Computed properties of Ba4MgAgSn4 (Cm)

Ba4MgAgSn4 was derived from Ba2AgSn2 (C2/m) by replacing 50% of the Ag by Mg in an ordered pattern.

Method
Structure relaxed by PBEsol in the program VASP. Relaxed separately: the machine-learned potential PET-OMat-S and r2SCAN (VASP).

Computing times, on virtual CPUs of a shared Intel Xeon server
Method | k-points | One run
PBEsol (VASP) | 7×7×3 | 3.6 min on 6 CPUs
r2SCAN (VASP) | 7×7×3 | 3.1 min on 16 CPUs
OFR2 (VASP) | 7×7×3 | 12 min on 4 CPUs
PET-OMat-S | n/a | under 1 s on 1 CPU
One run is the wall time to compute the 10-atom cell from scratch, at fixed geometry with those k-points, plus any analysis of its bands, orbitals and charges, which differs between methods.

The density of states is a broadened average over interpolated bands, and can be 20% or more from the value at the Fermi level itself.

Structure
Monoclinic, Cm (No. 8), with a = 12.093 Å, b = 5.125 Å, c = 12.275 Å, β = 119.4°
Mg 2a (0.7775, 0, 0.1420)
Ag 2a (0.2264, 0, 0.8533)
Sn 2a (0.8565, 0, 0.9407), 2a (0.1377, 0, 0.0563), 2a (0.0114, 0, 0.3869), 2a (0.9917, 0, 0.6187)
Ba 2a (0.3123, 0, 0.3978), 2a (0.6891, 0, 0.6104), 2a (0.5128, 0, 0.8289), 2a (0.4847, 0, 0.1650)

Properties
Formation energy (eV/atom): PBEsol gives −0.624, PET-OMat-S gives −0.585, r2SCAN gives −0.678
Volume per atom (Å³): PBEsol gives 33.15, PET-OMat-S gives 35.22, r2SCAN gives 34.85
Bulk modulus (GPa): PET-OMat-S gives 30
Density of states within 0.4 eV of E_F (states/eV per atom): PBEsol gives 0.51, r2SCAN gives 0.43

It has no band gap in PBEsol, and the states at the Fermi level are mainly Sn p.

Stability
At 0 K, PET-OMat-S finds no imaginary vibration in a supercell of 40 atoms.